Relaxed structures: Ti2AlN

One point defect at a time was put into Ti2AlN: N vacancy; Al-on-N antisite; Al interstitial. The perfect cell has 32 atoms. Its lattice was held, and the atoms relaxed.

A neutral N vacancy in Ti2AlN (P63/mmc), 32-atom cell, relaxed in PBEsol (VASP):
{"group": "P-3m1", "cell": {"a": 5.931, "c": 13.53}, "sites": [["Al", "2d", "1/3", "2/3", 0.2509], ["Al", "6i", 0.1673, 0.3346, 0.7501], ["N", "1b", 0, 0, 0.5], ["N", "3e", 0, 0.5, 0], ["N", "3f", 0, 0.5, 0.5], ["Ti", "2d", "1/3", "2/3", 0.5842], ["Ti", "2d", "1/3", "2/3", 0.9168], ["Ti", "6i", 0.1664, 0.3328, 0.4147], ["Ti", "6i", 0.1717, 0.3434, 0.0866]]}

A neutral Al-on-N antisite in Ti2AlN (P63/mmc), 32-atom cell, relaxed in PBEsol (VASP):
{"group": "P-3m1", "cell": {"a": 5.931, "c": 13.53}, "sites": [["Al", "1a", 0, 0, 0], ["Al", "2d", "1/3", "2/3", 0.2597], ["Al", "6i", 0.1692, 0.3384, 0.7477], ["N", "1b", 0, 0, 0.5], ["N", "3e", 0, 0.5, 0], ["N", "3f", 0, 0.5, 0.5], ["Ti", "2d", "1/3", "2/3", 0.5829], ["Ti", "2d", "1/3", "2/3", 0.9168], ["Ti", "6i", 0.1659, 0.3319, 0.4155], ["Ti", "6i", 0.1844, 0.3688, 0.0948]]}

A neutral Al interstitial in Ti2AlN (P63/mmc), 32-atom cell, relaxed in PBEsol (VASP):
{"group": "P-6", "cell": {"a": 5.931, "c": 13.53}, "sites": [["Al", "1b", 0, 0, 0.5], ["Al", "1c", "1/3", "2/3", 0], ["Al", "1e", "2/3", "1/3", 0], ["Al", "3j", 0.0046, 0.7707, 0], ["Al", "3k", 0.4994, 0.4993, 0.5], ["N", "2h", "1/3", "2/3", 0.2511], ["N", "6l", 0.3359, 0.1703, 0.2517], ["Ti", "2g", 0, 0, 0.1721], ["Ti", "2i", "2/3", "1/3", 0.3349], ["Ti", "6l", 0.0003, 0.493, 0.1617], ["Ti", "6l", 0.1672, 0.3352, 0.336]]}
